Relaxed structures: Lu2Pt

Films of Lu2Pt were cut with (001) or (010) faces. Each has the bulk's composition, and bare surfaces. The in-plane lattice was held at the bulk's, and all atoms relaxed.

The (001) surface of Lu2Pt (Pnma), 12.7 Å film, relaxed in r2SCAN:
18
Lattice="6.9607 0 0 0 4.6533 0 0 0 24.3862" pbc="T T F"
Lu 6.728 1.163 6.502
Lu 2.479 3.49 7.165
Pt 5.245 3.49 7.288
Pt 1.585 1.163 8.58
Lu 4.369 1.163 8.684
Lu 6.897 3.49 9.372
Lu 3.404 3.49 10.776
Pt 5.167 1.163 11.392
Lu 1.017 1.163 11.49
Lu 5.943 3.49 12.896
Pt 1.793 3.49 12.995
Lu 3.556 1.163 13.61
Lu 0.063 1.163 15.014
Lu 2.591 3.49 15.702
Pt 5.375 3.49 15.806
Pt 1.716 1.163 17.098
Lu 4.481 1.163 17.221
Lu 0.232 3.49 17.884

The (001) surface of Lu2Pt (Pnma), 12.7 Å film, relaxed in PBEsol:
18
Lattice="6.8919 0 0 0 4.6073 0 0 0 24.3862" pbc="T T F"
Lu 6.699 1.152 6.539
Lu 2.455 3.455 7.205
Pt 5.216 3.455 7.314
Pt 1.588 1.152 8.632
Lu 4.361 1.152 8.691
Lu 6.837 3.455 9.411
Lu 3.37 3.455 10.761
Pt 5.117 1.152 11.394
Lu 1.021 1.152 11.507
Lu 5.871 3.455 12.879
Pt 1.775 3.455 12.992
Lu 3.522 1.152 13.625
Lu 0.055 1.152 14.975
Lu 2.531 3.455 15.695
Pt 5.303 3.455 15.754
Pt 1.675 1.152 17.072
Lu 4.437 1.152 17.182
Lu 0.193 3.455 17.847
